Relaxed structures: PtNi3

One point defect at a time was put into PtNi3: Ni vacancy; B interstitial; C interstitial. The perfect cell has 32 atoms. Its lattice was held, and the atoms relaxed.

A neutral B interstitial in PtNi3 (Pm-3m), 32-atom cell, spin-polarized, relaxed in PBE:
{"group": "Pm-3m", "cell": {"a": 7.31}, "sites": [["B", "1a", 0, 0, 0], ["Ni", "6e", 0, 0, 0.2659], ["Ni", "6f", 0.2511, 0.5, 0.5], ["Ni", "12h", 0, 0.2541, 0.5], ["Pt", "8g", 0.2517, 0.2517, 0.2517]]}
